Relaxed structures: C8H26Al2N4

Hydrostatic pressure was applied to C8H26Al2N4. The atoms and the lattice relaxed at each pressure.

C8H26Al2N4 (P-1), relaxed in r2SCAN+D3(BJ):
{"group": "P-1", "cell": {"a": 6.061, "b": 6.792, "c": 8.497, "alpha": 81.31, "beta": 73.96, "gamma": 77.37}, "sites": [["Al", "2i", 0.4546, 0.9113, 0.8753], ["C", "2i", 0.0904, 0.2499, 0.3342], ["C", "2i", 0.2891, 0.3406, 0.8947], ["C", "2i", 0.2955, 0.756, 0.21], ["C", "2i", 0.4219, 0.2553, 0.4294], ["H", "2i", 0.0157, 0.1554, 0.445], ["H", "2i", 0.0163, 0.4088, 0.3591], ["H", "2i", 0.0254, 0.2192, 0.2346], ["H", "2i", 0.1291, 0.2939, 0.9712], ["H", "2i", 0.1379, 0.8632, 0.1959], ["H", "2i", 0.1898, 0.918, 0.8783], ["H", "2i", 0.2735, 0.3706, 0.7677], ["H", "2i", 0.28, 0.6055, 0.1879], ["H", "2i", 0.3048, 0.4825, 0.9334], ["H", "2i", 0.3075, 0.7492, 0.3367], ["H", "2i", 0.3591, 0.4144, 0.4561], ["H", "2i", 0.3597, 0.1607, 0.5439], ["H", "2i", 0.3875, 0.7732, 0.5991], ["N", "2i", 0.3422, 0.2114, 0.2952], ["N", "2i", 0.4945, 0.1811, 0.9063]]}

C8H26Al2N4 (P-1), at 1.5 GPa, relaxed in r2SCAN+D3(BJ):
{"group": "P-1", "cell": {"a": 5.835, "b": 6.569, "c": 8.29, "alpha": 80.96, "beta": 73.53, "gamma": 78.12}, "sites": [["Al", "2i", 0.451, 0.9129, 0.8723], ["C", "2i", 0.0778, 0.2497, 0.3417], ["C", "2i", 0.2846, 0.7461, 0.2135], ["C", "2i", 0.285, 0.3531, 0.8953], ["C", "2i", 0.4182, 0.2514, 0.4424], ["H", "2i", 0.0032, 0.4126, 0.3685], ["H", "2i", 0.0033, 0.8494, 0.5455], ["H", "2i", 0.012, 0.2207, 0.2384], ["H", "2i", 0.118, 0.3038, 0.9746], ["H", "2i", 0.1229, 0.8578, 0.2004], ["H", "2i", 0.1768, 0.9196, 0.8765], ["H", "2i", 0.2656, 0.5921, 0.1903], ["H", "2i", 0.2686, 0.3868, 0.7654], ["H", "2i", 0.2974, 0.7363, 0.3432], ["H", "2i", 0.3037, 0.4985, 0.9351], ["H", "2i", 0.3465, 0.1551, 0.5605], ["H", "2i", 0.3576, 0.4155, 0.4683], ["H", "2i", 0.3845, 0.7811, 0.5844], ["N", "2i", 0.3382, 0.2089, 0.3036], ["N", "2i", 0.4954, 0.1885, 0.906]]}

C8H26Al2N4 (P-1), at 1.5 GPa, relaxed in rVV10:
{"group": "P-1", "cell": {"a": 5.847, "b": 6.621, "c": 8.351, "alpha": 80.91, "beta": 73.46, "gamma": 77.86}, "sites": [["Al", "2i", 0.45, 0.9126, 0.8714], ["C", "2i", 0.0756, 0.2493, 0.3423], ["C", "2i", 0.2824, 0.3537, 0.8962], ["C", "2i", 0.2826, 0.7453, 0.2134], ["C", "2i", 0.4178, 0.2522, 0.4438], ["H", "2i", 0.0016, 0.5877, 0.6312], ["H", "2i", 0.0053, 0.8499, 0.5447], ["H", "2i", 0.0111, 0.2188, 0.2388], ["H", "2i", 0.1155, 0.3043, 0.9767], ["H", "2i", 0.1201, 0.8578, 0.2], ["H", "2i", 0.175, 0.9201, 0.8757], ["H", "2i", 0.2637, 0.3873, 0.7668], ["H", "2i", 0.2638, 0.5915, 0.1899], ["H", "2i", 0.2949, 0.7352, 0.3433], ["H", "2i", 0.3014, 0.4991, 0.9356], ["H", "2i", 0.3458, 0.1555, 0.5616], ["H", "2i", 0.3558, 0.4162, 0.4704], ["H", "2i", 0.3838, 0.7803, 0.5831], ["N", "2i", 0.3378, 0.2102, 0.3045], ["N", "2i", 0.4957, 0.1888, 0.9057]]}

C8H26Al2N4 (P-1), at 3 GPa, relaxed in r2SCAN+D3(BJ):
{"group": "P-1", "cell": {"a": 5.688, "b": 6.426, "c": 8.193, "alpha": 79.94, "beta": 71.81, "gamma": 79.77}, "sites": [["Al", "2i", 0.4559, 0.9156, 0.8682], ["C", "2i", 0.0564, 0.244, 0.3404], ["C", "2i", 0.2641, 0.7364, 0.2128], ["C", "2i", 0.2934, 0.3617, 0.8899], ["C", "2i", 0.3892, 0.2429, 0.4569], ["H", "2i", 0.0033, 0.2265, 0.2275], ["H", "2i", 0.0155, 0.5933, 0.6274], ["H", "2i", 0.046, 0.863, 0.5517], ["H", "2i", 0.1051, 0.8546, 0.2014], ["H", "2i", 0.1153, 0.3076, 0.964], ["H", "2i", 0.1749, 0.9198, 0.8761], ["H", "2i", 0.2366, 0.5847, 0.1842], ["H", "2i", 0.2706, 0.7152, 0.346], ["H", "2i", 0.2933, 0.1516, 0.5792], ["H", "2i", 0.2938, 0.4028, 0.7549], ["H", "2i", 0.3091, 0.5072, 0.9355], ["H", "2i", 0.339, 0.4118, 0.4754], ["H", "2i", 0.4111, 0.7974, 0.5612], ["N", "2i", 0.3216, 0.1989, 0.3122], ["N", "2i", 0.4992, 0.8053, 0.0944]]}

C8H26Al2N4 (P-1), at 3 GPa, relaxed in rVV10:
{"group": "P-1", "cell": {"a": 5.709, "b": 6.49, "c": 8.253, "alpha": 79.86, "beta": 71.65, "gamma": 79.51}, "sites": [["Al", "2i", 0.455, 0.9153, 0.8675], ["C", "2i", 0.0538, 0.2429, 0.3407], ["C", "2i", 0.264, 0.7344, 0.2138], ["C", "2i", 0.2894, 0.3604, 0.8918], ["C", "2i", 0.3869, 0.2431, 0.4586], ["H", "2i", 0.0027, 0.2229, 0.2278], ["H", "2i", 0.0205, 0.5938, 0.6293], ["H", "2i", 0.0488, 0.8628, 0.5503], ["H", "2i", 0.103, 0.8516, 0.2032], ["H", "2i", 0.1121, 0.3039, 0.9661], ["H", "2i", 0.1731, 0.9205, 0.8758], ["H", "2i", 0.2384, 0.5829, 0.1846], ["H", "2i", 0.2712, 0.7127, 0.347], ["H", "2i", 0.2883, 0.4029, 0.7571], ["H", "2i", 0.2909, 0.1515, 0.5808], ["H", "2i", 0.3021, 0.5051, 0.939], ["H", "2i", 0.335, 0.4117, 0.478], ["H", "2i", 0.4124, 0.7971, 0.5595], ["N", "2i", 0.3204, 0.1995, 0.3133], ["N", "2i", 0.4991, 0.8054, 0.0947]]}

C8H26Al2N4 (P-1), at 4.5 GPa, relaxed in r2SCAN+D3(BJ):
{"group": "P-1", "cell": {"a": 5.602, "b": 6.315, "c": 8.107, "alpha": 79.62, "beta": 71.29, "gamma": 80.39}, "sites": [["Al", "2i", 0.4562, 0.9167, 0.8662], ["C", "2i", 0.0488, 0.2405, 0.3421], ["C", "2i", 0.2548, 0.7323, 0.2126], ["C", "2i", 0.296, 0.3687, 0.8872], ["C", "2i", 0.3805, 0.2408, 0.4644], ["H", "2i", 0.0008, 0.2259, 0.2253], ["H", "2i", 0.0226, 0.5948, 0.6254], ["H", "2i", 0.0612, 0.8694, 0.5506], ["H", "2i", 0.0974, 0.8545, 0.2], ["H", "2i", 0.1128, 0.3134, 0.9603], ["H", "2i", 0.1704, 0.9197, 0.8774], ["H", "2i", 0.2237, 0.5804, 0.1819], ["H", "2i", 0.2569, 0.7073, 0.3483], ["H", "2i", 0.281, 0.1477, 0.589], ["H", "2i", 0.3028, 0.4121, 0.7496], ["H", "2i", 0.3117, 0.5157, 0.9342], ["H", "2i", 0.3293, 0.4124, 0.4816], ["H", "2i", 0.4172, 0.7977, 0.553], ["N", "2i", 0.3164, 0.1946, 0.3176], ["N", "2i", 0.4978, 0.8013, 0.0946]]}

C8H26Al2N4 (P-1), at 4.5 GPa, relaxed in rVV10:
{"group": "P-1", "cell": {"a": 5.626, "b": 6.38, "c": 8.169, "alpha": 79.54, "beta": 71.22, "gamma": 80.16}, "sites": [["Al", "2i", 0.4552, "11/12", 0.8654], ["C", "2i", 0.0473, 0.2398, 0.3423], ["C", "2i", 0.2552, 0.73, 0.2133], ["C", "2i", 0.2922, 0.3669, 0.8891], ["C", "2i", 0.3802, 0.2411, 0.4654], ["H", "2i", 0.0002, 0.22, 0.2265], ["H", "2i", 0.0267, 0.5947, 0.6287], ["H", "2i", 0.0623, 0.8675, 0.5481], ["H", "2i", 0.0956, 0.851, 0.2017], ["H", "2i", 0.1102, 0.3103, 0.9647], ["H", "2i", 0.1689, 0.9209, 0.8769], ["H", "2i", 0.2263, 0.5785, 0.1818], ["H", "2i", 0.258, 0.7042, 0.3488], ["H", "2i", 0.28, 0.1484, 0.5898], ["H", "2i", 0.2946, 0.4089, 0.7523], ["H", "2i", 0.3073, 0.5145, 0.9346], ["H", "2i", 0.3287, 0.4123, 0.4828], ["H", "2i", 0.4169, 0.7981, 0.5519], ["N", "2i", 0.3163, 0.195, 0.3184], ["N", "2i", 0.4975, 0.8016, 0.0947]]}

C8H26Al2N4 (P-1), at 6 GPa, relaxed in r2SCAN+D3(BJ):
{"group": "P-1", "cell": {"a": 5.543, "b": 6.231, "c": 7.981, "alpha": 79.56, "beta": 71.58, "gamma": 80.69}, "sites": [["Al", "2i", 0.4512, 0.916, 0.8659], ["C", "2i", 0.0511, 0.2434, 0.3397], ["C", "2i", 0.2506, 0.7361, 0.2169], ["C", "2i", 0.2982, 0.3756, 0.8851], ["C", "2i", 0.3806, 0.2408, 0.4707], ["H", "2i", 0.0089, 0.2466, 0.2154], ["H", "2i", 0.0244, 0.597, 0.6144], ["H", "2i", 0.0613, 0.878, 0.5631], ["H", "2i", 0.0965, 0.8646, 0.2043], ["H", "2i", 0.1119, 0.3177, 0.9504], ["H", "2i", 0.1628, 0.9179, 0.8792], ["H", "2i", 0.2096, 0.5853, 0.1868], ["H", "2i", 0.2556, 0.7093, 0.3539], ["H", "2i", 0.2775, 0.1459, 0.596], ["H", "2i", 0.3096, 0.5183, 0.9425], ["H", "2i", 0.3135, 0.4298, 0.7451], ["H", "2i", 0.3293, 0.4142, 0.4884], ["H", "2i", 0.4163, 0.7986, 0.5441], ["N", "2i", 0.3197, 0.1965, 0.3194], ["N", "2i", 0.4979, 0.7996, 0.0963]]}

C8H26Al2N4 (P-1), at 6 GPa, relaxed in rVV10:
{"group": "P-1", "cell": {"a": 5.562, "b": 6.295, "c": 8.096, "alpha": 79.37, "beta": 70.97, "gamma": 80.63}, "sites": [["Al", "2i", 0.4547, 0.9174, 0.8643], ["C", "2i", 0.043, 0.2381, 0.3437], ["C", "2i", 0.2482, 0.7282, 0.2139], ["C", "2i", 0.2949, 0.3725, 0.8871], ["C", "2i", 0.3764, 0.2402, 0.4701], ["H", "2i", 0.0007, 0.7783, 0.7753], ["H", "2i", 0.0307, 0.5954, 0.6257], ["H", "2i", 0.0714, 0.8725, 0.5479], ["H", "2i", 0.0905, 0.8534, 0.2022], ["H", "2i", 0.1091, 0.3156, 0.962], ["H", "2i", 0.1652, 0.9211, 0.8781], ["H", "2i", 0.2145, 0.5775, 0.1805], ["H", "2i", 0.2491, 0.6986, 0.351], ["H", "2i", 0.2741, 0.1457, 0.5961], ["H", "2i", 0.3013, 0.4173, 0.7484], ["H", "2i", 0.3113, 0.5207, 0.9342], ["H", "2i", 0.3242, 0.4134, 0.4868], ["H", "2i", 0.4187, 0.7979, 0.5469], ["N", "2i", 0.3138, 0.1925, 0.3218], ["N", "2i", 0.4961, 0.7988, 0.0953]]}
